Relaxed structures: YSi

Films of YSi with (100) faces were cut to different thicknesses. Each has the bulk's composition, and bare surfaces. The in-plane lattice was held at the bulk's, and all atoms relaxed.

YSi (Cmcm), relaxed in PBE (VASP):
{"group": "Cmcm", "cell": {"a": 4.28, "b": 10.558, "c": 3.837}, "sites": [["Si", "4c", 0, 0.4239, 0.75], ["Y", "4c", 0, 0.1406, 0.75]]}

The (100) surface of YSi (Cmcm), 4.3 Å film, relaxed in PBE (VASP):
8
Lattice="3.8371 0 0 0 10.558 0 0 0 15.1402" pbc="T T F"
Y 0.959 3.719 6.441
Y 2.878 6.839 6.441
Si 0.959 0.749 6.708
Si 2.878 9.809 6.708
Si 2.878 4.53 8.432
Si 0.959 6.028 8.432
Y 2.878 1.56 8.699
Y 0.959 8.998 8.699

The (100) surface of YSi (Cmcm), 6.4 Å film, relaxed in PBE (VASP):
12
Lattice="3.8371 0 0 0 10.558 0 0 0 17.2804" pbc="T T F"
Si 0.959 0.726 6.503
Si 2.878 9.832 6.503
Y 0.959 3.763 6.559
Y 2.878 6.795 6.559
Y 2.878 1.504 8.64
Si 2.878 4.5 8.64
Si 0.959 6.058 8.64
Y 0.959 9.054 8.64
Y 0.959 3.763 10.722
Y 2.878 6.795 10.722
Si 0.959 0.726 10.777
Si 2.878 9.832 10.777

The (100) surface of YSi (Cmcm), 8.6 Å film, relaxed in PBE (VASP):
16
Lattice="3.8371 0 0 0 10.558 0 0 0 19.4205" pbc="T T F"
Si 0.959 0.723 6.527
Y 0.959 3.753 6.504
Y 2.878 6.805 6.504
Si 2.878 9.835 6.527
Si 2.878 4.481 8.576
Si 0.959 6.077 8.576
Y 2.878 1.487 8.682
Y 0.959 9.071 8.682
Y 0.959 3.792 10.739
Y 2.878 6.766 10.739
Si 0.959 0.798 10.844
Si 2.878 9.76 10.844
Y 2.878 1.526 12.917
Si 2.878 4.556 12.894
Si 0.959 6.002 12.894
Y 0.959 9.032 12.917
